Crystal record: YBiO3 (P-3m1)

This crystal was built from Y2O3 (P-3m1) by making a 2 + 2 superlattice of Y and Bi (0001) planes.

Method
HSE06: hybrid DFT (VASP), gave the structure
r2SCAN: meta-GGA DFT (VASP), relaxed for itself
SevenNet-0: machine-learned potential, relaxed for itself

Computing times, on virtual CPUs of a shared Intel Xeon server
Method | k-points | One run
HSE06 (VASP) | 3×3×1 | 13 min on 1 CPU
r2SCAN (VASP) | 8×8×2 | 4.5 min on 1 CPU
DD-r2SCANH (VASP) | 5×5×1 | 4.3 min on 8 CPUs
G0W0@HSE06 (VASP) | 4×4×1 | 15 min on 16 CPUs
evGW@r2SCAN (VASP) | 4×4×1 | 46 min on 16 CPUs
G0W0+BSE (VASP) | 9×9×2 | 18 min on 16 CPUs
SevenNet-0 | n/a | under 1 s on 1 CPU
One run is the wall time to compute the 10-atom cell from scratch, at fixed geometry with those k-points, plus any analysis of its bands, orbitals and charges, which differs between methods. One run of DD-r2SCANH (VASP) leaves out the run for its permittivity. Semilocal runs correct the energies, forces and stresses of HSE06 (VASP) for a coarse k-mesh, and a single run's time leaves them out. The time of a method with +BSE in its name includes its semilocal bands and screening, but not the run whose gap it borrows.

A machine-learned potential finds that this structure, once disturbed, distorts and gains at least 6 meV per atom. Spin-orbit coupling is left out of the properties listed below, though the crystal holds Bi. The HSE06 k-mesh is coarse, which can put its gap about 0.1 eV off.

Structure
data_YBiO3
_symmetry_space_group_name_H-M 'P-3m1'
_symmetry_Int_Tables_number 164
_cell_length_a 3.726
_cell_length_b 3.726
_cell_length_c 11.933
_cell_angle_alpha 90
_cell_angle_beta 90
_cell_angle_gamma 120
loop_
_atom_site_label
_atom_site_fract_x
_atom_site_fract_y
_atom_site_fract_z
O1 0 0 0.2617
O2 0.6667 0.3333 0.066
O3 0.3333 0.6667 0.429
Bi1 0.3333 0.6667 0.1324
Y1 0.6667 0.3333 0.3805

Properties
Property | Method and value
Band gap (eV) | HSE06 gives 3.21, r2SCAN gives 2.53
Formation energy (eV/atom) | HSE06 gives −2.366, r2SCAN gives −2.532, SevenNet-0 gives −2.346
Volume per atom (Å³) | HSE06 gives 14.35, r2SCAN gives 14.49, SevenNet-0 gives 14.81
Bulk modulus (GPa) | HSE06 gives 142, r2SCAN gives 141, SevenNet-0 gives 127

In HSE06 the gap is indirect; the valence edge is mainly O p. evGW@r2SCAN tends to overestimate gaps. The self-consistent evGW@r2SCAN in the program VASP gives a band gap of 3.42 eV. Excitons were added by the Bethe-Salpeter equation (G0W0+BSE, in VASP), on r2SCAN bands moved rigidly to the gap of G0W0@HSE06. The equation's k-mesh and limited bands can put its refractive index 5% off, or 10% near the absorption edge. Too narrow a borrowed gap puts the excitons too low by as much, and an index too high. In G0W0+BSE, the mean refractive index at 589 nm is 2.47.

Experiment
A sample of this composition has been made, with a cell that fits Fm-3m (Jenderka et al., 2016).

Stability
At 0 K, PBEsol in the program VASP finds no imaginary vibration at the zone centre.